Relaxed structures: Al2Si2O7

The outermost plane of Al on both faces of a (001) film of Al2Si2O7 was replaced by Sc, Ga or In. The film has 22 atoms in its cell. They relaxed, at the in-plane lattice that an earlier step gave it.

A (001) film of Al2Si2O7, about 9 Å thick (on the ordered crystal's own axes), relaxed in PBEsol (VASP):
22
Lattice="5.1728 -0.0017 0 -0.5284 5.1458 0 0 0 21.387" pbc="T T F"
O 4.469 3.609 7.091
Al 2.826 3.922 7.228
O 1.678 2.692 7.255
O 2.778 0.348 7.492
Si 0.316 2.866 8.094
O 4.857 1.471 8.637
Si 3.383 0.833 8.914
O 0.646 3.719 9.51
O 3.234 4.516 9.683
O 2.437 1.713 9.85
Al 2.182 3.285 10.565
Al -0.397 4.423 10.822
O 5.049 0.847 11.537
O 3.724 3.19 11.704
O 1.139 3.989 11.877
Si 4.103 1.727 12.473
O 2.629 1.089 12.75
Si 1.468 4.842 13.293
O 4.708 2.212 13.895
O 0.106 5.016 14.132
Al 4.131 3.784 14.159
O 2.488 4.097 14.296

A (001) film of Al2Si2O7, about 9 Å thick (on the ordered crystal's own axes), with Sc for the outermost Al, relaxed in PBEsol (VASP):
22
Lattice="5.1728 -0.0017 0 -0.5284 5.1458 0 0 0 20.2035" pbc="T T F"
Sc 2.715 3.994 5.967
O 4.518 3.732 6.445
O 1.615 2.63 6.624
O 2.668 0.318 6.922
Si 0.281 2.913 7.506
O 4.725 1.542 7.966
Si 3.316 0.81 8.335
O 0.634 3.744 8.911
O 2.342 1.694 9.24
O 3.226 4.573 9.158
Al 2.191 3.282 9.946
Al -0.407 4.425 10.258
O -0.028 0.868 10.964
O 3.731 3.133 11.045
O 1.151 3.963 11.292
Si 4.17 1.75 11.869
O 2.761 1.018 12.237
Si 1.504 4.795 12.697
O 4.818 2.242 13.281
O 0.169 5.078 13.579
O 2.439 3.974 13.759
Sc 4.242 3.712 14.236

A (001) film of Al2Si2O7, about 9 Å thick (on the ordered crystal's own axes), with Ga for the outermost Al, relaxed in PBEsol (VASP):
22
Lattice="5.1728 -0.0017 0 -0.5284 5.1458 0 0 0 20.2035" pbc="T T F"
O 4.57 3.703 6.419
Ga 2.841 3.893 6.568
O 1.668 2.595 6.661
O 2.664 0.324 6.928
Si 0.308 2.888 7.489
O 4.753 1.529 7.989
Si 3.324 0.823 8.329
O 0.644 3.721 8.913
O 3.234 4.538 9.117
O 2.383 1.692 9.281
Al 2.182 3.282 9.97
Al -0.397 4.425 10.234
O -0.07 0.87 10.922
O 3.723 3.168 11.087
O 1.141 3.987 11.291
Si 4.162 1.737 11.875
O 2.733 1.031 12.214
Si 1.477 4.82 12.715
O 4.822 2.236 13.275
O 0.117 5.113 13.542
Ga 4.116 3.813 13.635
O 2.388 4.003 13.785

A (001) film of Al2Si2O7, about 9 Å thick (on the ordered crystal's own axes), with In for the outermost Al, relaxed in PBEsol (VASP):
22
Lattice="5.1728 -0.0017 0 -0.5284 5.1458 0 0 0 20.2035" pbc="T T F"
In 2.909 3.756 6.332
O -0.334 3.928 6.323
O 1.598 2.362 6.686
O 2.496 0.202 7.008
Si 0.306 2.937 7.467
O 4.471 1.717 7.825
Si 3.209 0.801 8.328
O 0.641 3.688 8.926
O 3.251 4.556 9.12
O 2.315 1.637 9.357
Al 2.187 3.273 9.966
Al -0.402 4.435 10.237
O -0.002 0.925 10.847
O 3.707 3.15 11.084
O 1.143 4.02 11.277
Si 4.277 1.759 11.876
O 3.015 0.843 12.378
Si 1.478 4.77 12.736
O -0.183 2.36 13.195
O 0.715 0.2 13.517
O 2.119 3.78 13.881
In 4.049 3.95 13.871
